Relaxed structures: TiNiCuAl

Films of TiNiCuAl with (110) faces were cut to different thicknesses. Each has the bulk's composition, and bare surfaces. The in-plane lattice was held at the bulk's, and all atoms relaxed.

The (110) surface of TiNiCuAl (F-43m), 4.2 Å film, relaxed in r2SCAN:
8
Lattice="5.9088 0 0 0 4.1782 0 0 0 15.0822" pbc="T T F"
Cu 1.453 0 6.51
Ti 2.99 2.089 6.493
Al 5.844 2.089 6.534
Ni 4.486 0 6.748
Ni 1.531 2.089 8.334
Al 2.889 0 8.549
Ti 0.036 0 8.59
Cu 4.407 2.089 8.572

The (110) surface of TiNiCuAl (F-43m), 4.2 Å film, relaxed in PBEsol:
8
Lattice="5.8878 0 0 0 4.1633 0 0 0 15.0822" pbc="T T F"
Cu 1.455 0 6.515
Ti 2.978 2.082 6.51
Al 5.825 2.082 6.519
Ni 4.461 0 6.744
Ni 1.518 2.082 8.338
Ti 0.034 0 8.572
Al 2.881 0 8.564
Cu 4.399 2.082 8.567

The (110) surface of TiNiCuAl (F-43m), 6.2 Å film, relaxed in r2SCAN:
12
Lattice="5.9088 0 0 0 4.1782 0 0 0 17.1645" pbc="T T F"
Cu 1.462 0 6.487
Ti 2.972 2.089 6.477
Al 5.876 2.089 6.546
Ni 4.437 0 6.669
Ti 0.015 0 8.582
Al 2.941 0 8.582
Ni 1.601 2.089 8.582
Cu 4.359 2.089 8.582
Ni 4.437 0 10.495
Al 5.876 2.089 10.619
Cu 1.462 0 10.677
Ti 2.972 2.089 10.687

The (110) surface of TiNiCuAl (F-43m), 6.2 Å film, relaxed in PBEsol:
12
Lattice="5.8878 0 0 0 4.1633 0 0 0 17.1645" pbc="T T F"
Cu 1.456 0 6.492
Ti 2.959 2.082 6.492
Al 5.857 2.082 6.543
Ni 4.421 0 6.675
Ti 0.018 0 8.582
Al 2.929 0 8.582
Ni 1.59 2.082 8.582
Cu 4.349 2.082 8.582
Ni 4.421 0 10.489
Al 5.857 2.082 10.621
Cu 1.456 0 10.672
Ti 2.959 2.082 10.673

The (110) surface of TiNiCuAl (F-43m), 8.3 Å film, relaxed in r2SCAN:
16
Lattice="5.9088 0 0 0 4.1782 0 0 0 19.2467" pbc="T T F"
Ti 2.992 2.089 6.439
Cu 1.488 0 6.536
Al 5.865 2.089 6.518
Ni 4.428 0 6.679
Ni 1.533 2.089 8.489
Cu 4.384 2.089 8.544
Al 2.948 0 8.617
Ti 5.907 0 8.58
Al 5.903 2.089 10.63
Cu 1.43 0 10.703
Ti 2.952 2.089 10.666
Ni 4.487 0 10.758
Ni 1.473 2.089 12.568
Al 2.91 0 12.729
Cu 4.442 2.089 12.711
Ti 0.037 0 12.808

The (110) surface of TiNiCuAl (F-43m), 8.3 Å film, relaxed in PBEsol:
16
Lattice="5.8878 0 0 0 4.1633 0 0 0 19.2467" pbc="T T F"
Ti 2.979 2.082 6.45
Al 5.848 2.082 6.517
Cu 1.485 0 6.553
Ni 4.408 0 6.692
Ni 1.528 2.082 8.489
Cu 4.367 2.082 8.537
Al 2.937 0 8.632
Ti 5.886 0 8.587
Al 5.881 2.082 10.615
Cu 1.423 0 10.71
Ti 2.942 2.082 10.66
Ni 4.472 0 10.758
Ni 1.464 2.082 12.555
Al 2.905 0 12.73
Cu 4.429 2.082 12.694
Ti 0.035 0 12.797

The (110) surface of TiNiCuAl (F-43m), 10.4 Å film, relaxed in r2SCAN:
20
Lattice="5.9088 0 0 0 4.1782 0 0 0 21.329" pbc="T T F"
Ti 2.991 2.089 6.45
Cu 1.479 0 6.524
Al 5.86 2.089 6.527
Ni 4.441 0 6.668
Ni 1.537 2.089 8.494
Ti 0.004 0 8.572
Al 2.948 0 8.58
Cu 4.391 2.089 8.578
Cu 1.48 0 10.664
Ni 4.409 0 10.664
Al 0.004 2.089 10.664
Ti 2.939 2.089 10.664
Al 2.948 0 12.749
Ti 0.004 0 12.757
Ni 1.537 2.089 12.835
Cu 4.391 2.089 12.75
Ni 4.441 0 14.661
Cu 1.479 0 14.805
Al 5.86 2.089 14.802
Ti 2.991 2.089 14.879

The (110) surface of TiNiCuAl (F-43m), 10.4 Å film, relaxed in PBEsol:
20
Lattice="5.8878 0 0 0 4.1633 0 0 0 21.329" pbc="T T F"
Cu 1.476 0 6.541
Ti 2.979 2.082 6.467
Al 5.842 2.082 6.529
Ni 4.421 0 6.681
Ni 1.529 2.082 8.503
Ti 0.004 0 8.579
Al 2.937 0 8.593
Cu 4.377 2.082 8.58
Cu 1.471 0 10.664
Ni 4.398 0 10.664
Al 0.004 2.082 10.664
Ti 2.93 2.082 10.664
Al 2.937 0 12.736
Cu 4.377 2.082 12.749
Ti 0.004 0 12.75
Ni 1.529 2.082 12.826
Ni 4.421 0 14.648
Cu 1.476 0 14.788
Al 5.842 2.082 14.8
Ti 2.979 2.082 14.862
